Relaxed structures: NbAg

Biaxial strain was applied to NbAg in the (001) plane. Positive strain is tensile. Indices refer to the conventional cell of the ordered crystal (Cmmm). The atoms and the rest of the lattice relaxed, so that the only stress is the imposed one.

NbAg (P4/mmm), unstable to distortion according to a learned potential, relaxed in PBEsol (Quantum ESPRESSO):
{"group": "P4/mmm", "cell": {"a": 2.743, "c": 4.469}, "sites": [["Ag", "1d", 0.5, 0.5, 0.5], ["Nb", "1a", 0, 0, 0]]}

NbAg (P4/mmm), -3% biaxial strain in the (001) plane, relaxed in PBEsol (Quantum ESPRESSO):
{"group": "Cmmm", "cell": {"a": 3.761, "b": 3.763, "c": 4.614}, "sites": [["Ag", "2c", 0, 0.5, 0.5], ["Nb", "2a", 0, 0, 0]]}

NbAg (P4/mmm), -1.5% biaxial strain in the (001) plane, relaxed in PBEsol (Quantum ESPRESSO):
{"group": "Cmmm", "cell": {"a": 3.819, "b": 3.821, "c": 4.543}, "sites": [["Ag", "2c", 0, 0.5, 0.5], ["Nb", "2a", 0, 0, 0]]}

NbAg (P4/mmm), +1.5% biaxial strain in the (001) plane, relaxed in PBEsol (Quantum ESPRESSO):
{"group": "Cmmm", "cell": {"a": 3.935, "b": 3.937, "c": 4.38}, "sites": [["Ag", "2c", 0, 0.5, 0.5], ["Nb", "2a", 0, 0, 0]]}

NbAg (P4/mmm), +3% biaxial strain in the (001) plane, relaxed in PBEsol (Quantum ESPRESSO):
{"group": "Cmmm", "cell": {"a": 3.994, "b": 3.995, "c": 4.288}, "sites": [["Ag", "2c", 0, 0.5, 0.5], ["Nb", "2a", 0, 0, 0]]}

NbAg (P4/mmm), +3% biaxial strain in the (001) plane, other dimensions held, relaxed in PBEsol (Quantum ESPRESSO):
{"group": "Cmmm", "cell": {"a": 3.994, "b": 3.995, "c": 4.47}, "sites": [["Ag", "2c", 0, 0.5, 0.5], ["Nb", "2a", 0, 0, 0]]}
